Monoclinic Al7P6As from first principles

Al7P6As was built from In7P6As (Cm; itself made from InP by substitution) by replacing In by Al.

PBEsol: plane-wave DFT, gave the structure
PBE0: hybrid DFT, at the PBEsol geometry
PET-MAD-S 1.6: machine-learned potential, relaxed for itself

Computing times, on virtual CPUs of a shared Intel Xeon (Granite Rapids) server
Method | k-points | One run
PBEsol | 6×6×3 | 2 min on 1 CPU
r2SCAN+D3(BJ)-ATM | 6×6×3 | 95 s on 1 CPU
PBE0 | 3×3×2 | 5.1 min on 1 CPU
PET-MAD-S 1.6 | n/a | under 1 s on 1 CPU
One run is the wall time to compute the 14-atom cell from scratch, at fixed geometry with those k-points, plus any analysis of its bands, orbitals and charges, which differs between methods.

The PBE0 k-mesh misses a band edge, which was reached by a step of 0.14 eV along the PBEsol bands. The formation energy's elemental references include orthorhombic P.

Property | PBEsol | PBE0 | PET-MAD-S 1.6
Band gap (eV) | 1.36 | 2.90 | n/a
Formation energy (eV/atom) | −0.556 | n/a | −0.717
Volume per atom (Å³) | 20.78 | n/a | 20.84
Bulk modulus (GPa) | 85 | n/a | 78

In PBEsol the gap is indirect; the valence edge is mainly P p and As p; the conduction edge is mainly Al p and P s.

At 0 K, PBEsol finds no imaginary vibration at the zone centre.

The crystal is monoclinic, Cm (No. 8), with a = 16.937 Å, b = 3.891 Å, c = 9.522 Å, β = 112.0°. Its sites are P 2a (0.2860, 0, 0.111), 2a (0.5731, 0, 0.965), 2a (0.1408, 0, 0.678), 2a (0.4282, 0, 0.532), 2a (0.7132, 0, 0.392), 2a (0.0013, 0, 0.251); As 2a (0.8574, 0, 0.821); Al 2a (0.0040, 0, 0.004), 2a (0.2820, 0, 0.859), 2a (0.5699, 0, 0.713), 2a (0.8565, 0, 0.564), 2a (0.1432, 0, 0.431), 2a (0.4296, 0, 0.284), 2a (0.7148, 0, 0.144).